Relaxed structures: CaCuAsF

In CaCuAsF, a fraction x of the Ca atoms was replaced by Pb. Every composition used one cell of 16 atoms with 4 of these sites, and the atoms and the lattice relaxed.

CaCuAsF (P4/nmm), relaxed in PBEsol:
{"group": "P4/nmm", "origin": 2, "cell": {"a": 3.767, "c": 8.999}, "sites": [["As", "2c", 0.25, 0.25, 0.1715], ["Ca", "2c", 0.25, 0.25, 0.6476], ["Cu", "2a", 0.25, 0.75, 0], ["F", "2b", 0.25, 0.75, 0.5]]}

CaCuAsF (P4/nmm), relaxed in HSE06:
{"group": "P4/nmm", "origin": 2, "cell": {"a": 3.795, "c": 9.239}, "sites": [["As", "2c", 0.25, 0.25, 0.1703], ["Ca", "2c", 0.25, 0.25, 0.6449], ["Cu", "2a", 0.25, 0.75, 0], ["F", "2b", 0.25, 0.75, 0.5]]}

Ca3PbCu4As4F4 (I4mm), relaxed in PBEsol:
{"group": "I4mm", "cell": {"a": 5.517, "c": 17.471}, "sites": [["As", "2a", 0, 0, 0.1627], ["As", "2a", 0, 0, 0.6725], ["As", "4b", 0, 0.5, 0.333], ["Ca", "2a", 0, 0, 0.4324], ["Ca", "4b", 0, 0.5, 0.0732], ["Cu", "8c", 0.2417, 0.2417, 0.2485], ["F", "8c", 0.2409, 0.2409, 0.5064], ["Pb", "2a", 0, 0, 0.9005]]}

Ca3PbCu4As4F4 (I4mm), relaxed in HSE06:
{"group": "I4mm", "cell": {"a": 5.577, "c": 17.882}, "sites": [["As", "2a", 0, 0, 0.1639], ["As", "2a", 0, 0, 0.6755], ["As", "4b", 0, 0.5, 0.3336], ["Ca", "2a", 0, 0, 0.434], ["Ca", "4b", 0, 0.5, 0.0702], ["Cu", "8c", 0.24, 0.24, 0.2493], ["F", "8c", 0.2397, 0.2397, 0.5065], ["Pb", "2a", 0, 0, 0.8955]]}

CaPbCu2As2F2 (Imma), relaxed in PBEsol:
{"group": "Imma", "cell": {"a": 5.468, "b": 5.554, "c": 17.995}, "sites": [["As", "4e", 0, 0.25, 0.1721], ["As", "4e", 0, 0.25, 0.6657], ["Ca", "4e", 0, 0.25, 0.9333], ["Cu", "8g", 0.25, 0.0119, 0.75], ["F", "8f", 0.2389, 0, 0], ["Pb", "4e", 0, 0.25, 0.4063]]}

CaPbCu2As2F2 (Imma), relaxed in HSE06:
{"group": "Imma", "cell": {"a": 5.493, "b": 5.601, "c": 18.434}, "sites": [["As", "4e", 0, 0.25, 0.1714], ["As", "4e", 0, 0.25, 0.6665], ["Ca", "4e", 0, 0.25, 0.9359], ["Cu", "8g", 0.25, 0.0107, 0.75], ["F", "8f", 0.2398, 0, 0], ["Pb", "4e", 0, 0.25, 0.4057]]}

CaPb3Cu4As4F4 (I4mm), relaxed in PBEsol:
{"group": "I4mm", "cell": {"a": 5.504, "c": 18.305}, "sites": [["As", "2a", 0, 0, 0.3325], ["As", "2a", 0, 0, 0.8281], ["As", "4b", 0, 0.5, 0.1699], ["Ca", "2a", 0, 0, 0.068], ["Cu", "8c", 0.2452, 0.2452, 0.2492], ["F", "8c", 0.2458, 0.2458, 0.0045], ["Pb", "2a", 0, 0, 0.5899], ["Pb", "4b", 0, 0.5, 0.4134]]}

CaPb3Cu4As4F4 (I4mm), relaxed in HSE06:
{"group": "I4mm", "cell": {"a": 5.553, "c": 18.644}, "sites": [["As", "2a", 0, 0, 0.3326], ["As", "2a", 0, 0, 0.83], ["As", "4b", 0, 0.5, 0.1712], ["Ca", "2a", 0, 0, 0.065], ["Cu", "8c", 0.2461, 0.2461, 0.2501], ["F", "8c", 0.2467, 0.2467, 0.0043], ["Pb", "2a", 0, 0, 0.5873], ["Pb", "4b", 0, 0.5, 0.4126]]}

PbCuAsF (P4/nmm), relaxed in r2SCAN:
{"group": "P4/nmm", "origin": 2, "cell": {"a": 3.914, "c": 9.416}, "sites": [["As", "2c", 0.25, 0.25, 0.1568], ["Cu", "2a", 0.25, 0.75, 0], ["F", "2b", 0.25, 0.75, 0.5], ["Pb", "2c", 0.25, 0.25, 0.6687]]}

PbCuAsF (P4/nmm), relaxed in PBEsol:
{"group": "P4/nmm", "origin": 2, "cell": {"a": 3.877, "c": 9.34}, "sites": [["As", "2c", 0.25, 0.25, 0.1587], ["Cu", "2a", 0.25, 0.75, 0], ["F", "2b", 0.25, 0.75, 0.5], ["Pb", "2c", 0.25, 0.25, 0.6707]]}

PbCuAsF (P4/nmm), relaxed in HSE06:
{"group": "P4/nmm", "origin": 2, "cell": {"a": 3.919, "c": 9.435}, "sites": [["As", "2c", 0.25, 0.25, 0.1592], ["Cu", "2a", 0.25, 0.75, 0], ["F", "2b", 0.25, 0.75, 0.5], ["Pb", "2c", 0.25, 0.25, 0.6692]]}
